Crystal record: BaEuSi4 (P-3m1)

This crystal was modelled from BaSrSi4 (P-3m1; itself made from BaSi2 by substitution) by replacing Sr by Eu.

How was it computed?
We optimised the atoms and lattice with plane-wave PBE in our DFT code, keeping the symmetry. For comparison we relaxed it with PBE+D4+U (VASP; U = 6 eV on Eu f) and the machine-learned potential PET-OMat-S.

Computing times, on virtual CPUs of a shared Intel Xeon (Granite Rapids) server
Method | k-points | One run
PBE (our DFT code) | 12×12×4 | 2.7 min on 1 CPU
PBE+D4+U (VASP) | 12×12×4 | not given
r2SCAN+rVV10 (our DFT code) | 12×12×4 | 96 s on 4 CPUs
PET-OMat-S | n/a | under 1 s on 1 CPU
One run is the wall time to compute the 6-atom cell from scratch, at fixed geometry with those k-points, plus any analysis of its bands, orbitals and charges, which differs between methods.

The density of states is a broadened average over interpolated bands, and can be 20% or more from the value at the Fermi level itself. PBE: Without U the 4f levels lie too near the Fermi level. PBE+D4+U: An open 4f shell can settle in one of several states. Bulk BaEuSi4 was computed with parallel spins. At its relaxed geometry under PBE, the lower of two antiparallel starts ends within 15 meV per magnetic atom, so the true order is left open.

What does the calculation predict?
Property | PBE | PBE+D4+U | PET-OMat-S
Formation energy (eV/atom) | −0.436 | n/a | −0.419
Spin moment per atom (μB) | 1.15 | 1.17 | n/a
Volume per atom (Å³) | 23.12 | 23.01 | 23.11
Bulk modulus (GPa) | 56 | n/a | 55
Density of states at E_F (states/eV per atom) | 0.54 | 0.32 | n/a
Shear modulus (GPa) | 37 | n/a | 30

It has no band gap in PBE.

What is known of its stability?
At 0 K, PBE finds no imaginary vibration at the zone centre.

Where are the atoms?
The crystal is trigonal (P-3m1). Its primitive cell in extended XYZ format, in Å:
6
Lattice="2.0189 -3.4969 0 2.0189 3.4969 0 0 0 9.8245" pbc="T T T"
Si 2.019 1.166 2.936
Si 2.019 -1.166 2.332
Si 2.019 1.166 7.492
Si 2.019 -1.166 6.889
Eu 0 0 4.912
Ba 0 0 0